Relaxed structures: SnGeO2

In SnGeO2, every Ge atom was replaced by Mg, Zn or Cd. Each began in the structure of SnGeO2, and the atoms and the lattice relaxed within its symmetry.

SnGeO2 (P4mm), unstable to distortion according to a learned potential, relaxed in r2SCAN+rVV10 (our DFT code):
{"group": "P4mm", "cell": {"a": 3.672, "c": 4.554}, "sites": [["Ge", "1a", 0, 0, 0.2736], ["O", "2c", 0, 0.5, 0.4872], ["Sn", "1b", 0.5, 0.5, 0.7521]]}

SnGeO2 (P4mm), unstable to distortion according to a learned potential, relaxed in LDA (CP2K):
{"group": "P4mm", "cell": {"a": 3.653, "c": 4.457}, "sites": [["Ge", "1a", 0, 0, 0.2697], ["O", "2c", 0, 0.5, 0.4864], ["Sn", "1b", 0.5, 0.5, 0.7576]]}

SnMgO2 (P4mm), unstable to distortion according to a learned potential, relaxed in r2SCAN+rVV10 (our DFT code):
{"group": "P4mm", "cell": {"a": 3.812, "c": 4.775}, "sites": [["Mg", "1a", 0, 0, 0.3558], ["O", "2c", 0, 0.5, 0.4737], ["Sn", "1b", 0.5, 0.5, 0.6968]]}

SnMgO2 (P4mm), unstable to distortion according to a learned potential, relaxed in LDA (CP2K):
{"group": "P4mm", "cell": {"a": 3.813, "c": 4.681}, "sites": [["Mg", "1a", 0, 0, 0.3514], ["O", "2c", 0, 0.5, 0.4742], ["Sn", "1b", 0.5, 0.5, 0.7003]]}

SnZnO2 (P4mm), unstable to distortion according to a learned potential, relaxed in r2SCAN+rVV10 (our DFT code):
{"group": "P4mm", "cell": {"a": 3.82, "c": 4.569}, "sites": [["O", "2c", 0, 0.5, 0.4718], ["Sn", "1b", 0.5, 0.5, 0.7096], ["Zn", "1a", 0, 0, 0.3469]]}

SnCdO2 (P4mm), unstable to distortion according to a learned potential, relaxed in LDA (CP2K):
{"group": "P4mm", "cell": {"a": 3.868, "c": 4.338}, "sites": [["Cd", "1a", 0, 0, 0.2577], ["O", "2c", 0, 0.5, 0.5057], ["Sn", "1b", 0.5, 0.5, 0.7308]]}

SnCdO2 (P4mm), held on the lattice of SnGeO2, relaxed in r2SCAN+rVV10 (our DFT code):
{"group": "P4mm", "cell": {"a": 3.672, "c": 4.557}, "sites": [["Cd", "1a", 0, 0, 0.2405], ["O", "2c", 0, 0.5, 0.5131], ["Sn", "1b", 0.5, 0.5, 0.7334]]}

SnCdO2 (P4mm), held on the lattice of SnGeO2, relaxed in rVV10 (VASP):
{"group": "P4mm", "cell": {"a": 3.776, "c": 4.711}, "sites": [["Cd", "1a", 0, 0, 0.2481], ["O", "2c", 0, 0.5, 0.5101], ["Sn", "1b", 0.5, 0.5, 0.7318]]}

SnCdO2 (P4mm), held on the lattice of SnGeO2, relaxed in LDA (CP2K):
{"group": "P4mm", "cell": {"a": 3.653, "c": 4.457}, "sites": [["Cd", "1a", 0, 0, 0.2346], ["O", "2c", 0, 0.5, 0.5134], ["Sn", "1b", 0.5, 0.5, 0.7385]]}
